Relaxed structures: Ga3PAs2

One point defect at a time was put into Ga3PAs2: P vacancy; As vacancy (site 1 of 3). The perfect cell has 24 atoms. Its lattice was held, and the atoms relaxed.

Ga3PAs2 (C222), relaxed in r2SCAN:
{"group": "C222", "cell": {"a": 5.593, "b": 16.777, "c": 5.595}, "sites": [["As", "2a", 0, 0, 0], ["As", "2c", 0, 0.5, 0.5], ["As", "4g", 0, 0.3319, 0], ["Ga", "4k", 0.25, 0.25, 0.2612], ["Ga", "8l", 0.245, 0.0853, 0.747], ["P", "4h", 0, 0.1672, 0.5]]}

Ga3PAs2 (C222), relaxed in PBEsol:
{"group": "C222", "cell": {"a": 5.583, "b": 16.748, "c": 5.586}, "sites": [["As", "2b", 0, 0.5, 0], ["As", "2d", 0, 0, 0.5], ["As", "4h", 0, 0.3318, 0.5], ["Ga", "4k", 0.25, 0.25, 0.7618], ["Ga", "8l", 0.2449, 0.0854, 0.247], ["P", "4g", 0, 0.1672, 0]]}

Ga3PAs2 (C222), relaxed in r2SCAN+D3(BJ)-ATM:
{"group": "C222", "cell": {"a": 5.573, "b": 16.716, "c": 5.574}, "sites": [["As", "2a", 0, 0, 0], ["As", "2c", 0, 0.5, 0.5], ["As", "4g", 0, 0.3319, 0], ["Ga", "4k", 0.25, 0.25, 0.2613], ["Ga", "8l", 0.245, 0.0853, 0.747], ["P", "4h", 0, 0.1672, 0.5]]}

A neutral P vacancy in Ga3PAs2 (C222), 24-atom cell, relaxed in r2SCAN:
23
Lattice="5.593 0 5.5949 -5.593 0 5.5949 2.7965 -8.3886 0" pbc="T T T"
Ga 1.448 -6.985 1.352
Ga 1.294 -1.4 1.351
As 0.007 -8.364 2.797
P 2.784 -5.557 2.776
P 0.007 -2.804 2.791
Ga 4.222 -1.663 3.889
Ga 4.144 -6.968 4.135
Ga -1.399 -6.947 4.247
Ga 1.36 -4.237 4.165
Ga -1.35 -1.405 4.155
As 2.798 -8.38 5.608
As 5.561 -5.567 5.569
As -2.751 -2.765 5.635
As 2.772 -2.806 5.571
As -0.082 -5.448 5.724
Ga 1.378 -6.942 6.98
Ga 4.188 -4.143 7.04
Ga 1.327 -1.459 7.076
Ga -1.323 -3.904 7.374
As -2.829 -0.023 8.335
P 2.838 -5.615 8.355
Ga 1.657 -4.384 9.929
As -0.087 -0.094 11.031

A neutral P vacancy in Ga3PAs2 (C222), 24-atom cell, relaxed in PBEsol:
23
Lattice="5.5834 0 5.5855 -5.5834 0 5.5855 2.7917 -8.3738 0" pbc="T T T"
Ga 1.448 -6.972 1.337
Ga 1.288 -1.393 1.342
As 0.01 -8.339 2.801
P 2.78 -5.556 2.775
P 0.011 -2.799 2.786
Ga 4.24 -1.693 3.84
Ga 4.14 -6.965 4.134
Ga 1.359 -4.23 4.161
Ga -1.343 -1.405 4.151
Ga -1.403 -6.924 4.251
As 5.549 -5.55 5.556
As -2.74 -2.765 5.633
As 2.77 -2.787 5.557
As 0.005 0 5.611
As -0.09 -5.423 5.728
Ga 1.373 -6.927 6.967
Ga 4.177 -4.131 7.028
Ga 1.318 -1.467 7.095
Ga -1.319 -3.893 7.388
P 2.835 -5.605 8.335
As -2.819 -0.031 8.322
Ga 1.637 -4.354 9.884
As -0.099 -0.105 10.994

A neutral P vacancy in Ga3PAs2 (C222), 24-atom cell, relaxed in r2SCAN+D3(BJ)-ATM:
23
Lattice="5.5726 0 5.5743 -5.5726 0 5.5743 2.7863 -8.3579 0" pbc="T T T"
Ga 1.441 -6.963 1.337
Ga 1.286 -1.389 1.344
As 0.007 -8.327 2.79
P 2.771 -5.545 2.769
P 0.008 -2.792 2.781
Ga 4.222 -1.684 3.843
Ga 4.134 -6.949 4.122
Ga -1.34 -1.395 4.141
Ga -1.395 -6.916 4.237
Ga 1.356 -4.219 4.154
As 5.539 -5.541 5.545
As 2.762 -2.784 5.549
As 2.793 -8.352 5.595
As -2.739 -2.75 5.617
As -0.084 -5.42 5.713
Ga 1.373 -6.915 6.955
Ga 4.17 -4.122 7.011
Ga 1.311 -1.466 7.074
Ga -1.326 -3.889 7.357
P 2.829 -5.591 8.321
As -2.814 -0.028 8.305
Ga 1.649 -4.361 9.886
As -0.092 -0.102 10.977

A neutral As vacancy (site 1 of 3) in Ga3PAs2 (C222), 24-atom cell, relaxed in r2SCAN:
23
Lattice="5.593 0 5.5949 -5.593 0 5.5949 2.7965 -8.3886 0" pbc="T T T"
Ga 1.762 -1.913 1.217
Ga 1.508 -7.01 1.396
P 0.059 -2.884 2.727
P 2.745 -5.569 2.834
As 2.767 -0.098 2.752
Ga -1.132 -1.239 3.883
Ga 4.18 -6.982 4.125
Ga -1.466 -6.946 4.241
Ga 1.334 -4.228 4.214
Ga 4.257 -1.364 4.224
As 2.736 -8.35 5.623
As 5.633 -5.599 5.579
As 2.802 -2.826 5.594
As -0.188 -5.432 5.685
As -5.42 -0.15 5.684
Ga 1.334 -1.462 6.999
Ga 1.29 -6.88 7.068
Ga 4.166 -4.263 7.061
Ga -1.681 -3.921 7.112
As 5.544 -8.361 8.363
P -0.037 -2.769 8.423
P 2.745 -5.558 8.457
Ga 1.418 -4.036 9.826

A neutral As vacancy (site 1 of 3) in Ga3PAs2 (C222), 24-atom cell, relaxed in PBEsol:
23
Lattice="5.5834 0 5.5855 -5.5834 0 5.5855 2.7917 -8.3738 0" pbc="T T T"
Ga 1.771 -1.898 1.21
Ga 1.515 -7.01 1.404
P 0.067 -2.864 2.718
As 2.761 -0.096 2.747
P 2.744 -5.553 2.824
Ga -1.147 -1.255 3.908
Ga 4.169 -6.966 4.114
Ga -1.461 -6.935 4.235
Ga 1.332 -4.218 4.198
Ga 4.255 -1.359 4.218
As 2.732 -8.322 5.622
As 5.624 -5.599 5.584
As 2.8 -2.82 5.581
As -0.189 -5.415 5.674
As -5.399 -0.157 5.683
Ga 1.33 -1.461 6.986
Ga 1.286 -6.857 7.059
Ga 4.164 -4.245 7.054
Ga -1.696 -3.907 7.068
As 5.531 -8.353 8.354
P 2.747 -5.547 8.443
P -0.045 -2.769 8.402
Ga 1.399 -4.061 9.795

A neutral As vacancy (site 1 of 3) in Ga3PAs2 (C222), 24-atom cell, relaxed in r2SCAN+D3(BJ)-ATM:
23
Lattice="5.5726 0 5.5743 -5.5726 0 5.5743 2.7863 -8.3579 0" pbc="T T T"
Ga 1.765 -1.928 1.189
Ga 1.504 -6.988 1.39
P 0.063 -2.873 2.71
As 2.751 -0.107 2.732
P 2.735 -5.549 2.823
Ga -1.128 -1.235 3.868
Ga 4.166 -6.96 4.105
Ga -1.464 -6.919 4.227
Ga 1.329 -4.212 4.199
Ga 4.239 -1.358 4.205
As 2.723 -8.315 5.605
As 5.616 -5.581 5.555
As 2.793 -2.816 5.575
As -0.192 -5.407 5.666
As -5.397 -0.156 5.663
Ga 1.281 -6.849 7.049
Ga 4.15 -4.254 7.037
Ga 1.327 -1.457 6.974
Ga -1.676 -3.904 7.086
As 5.52 -8.329 8.334
P 2.729 -5.53 8.437
P -0.037 -2.761 8.395
Ga 1.425 -3.997 9.814
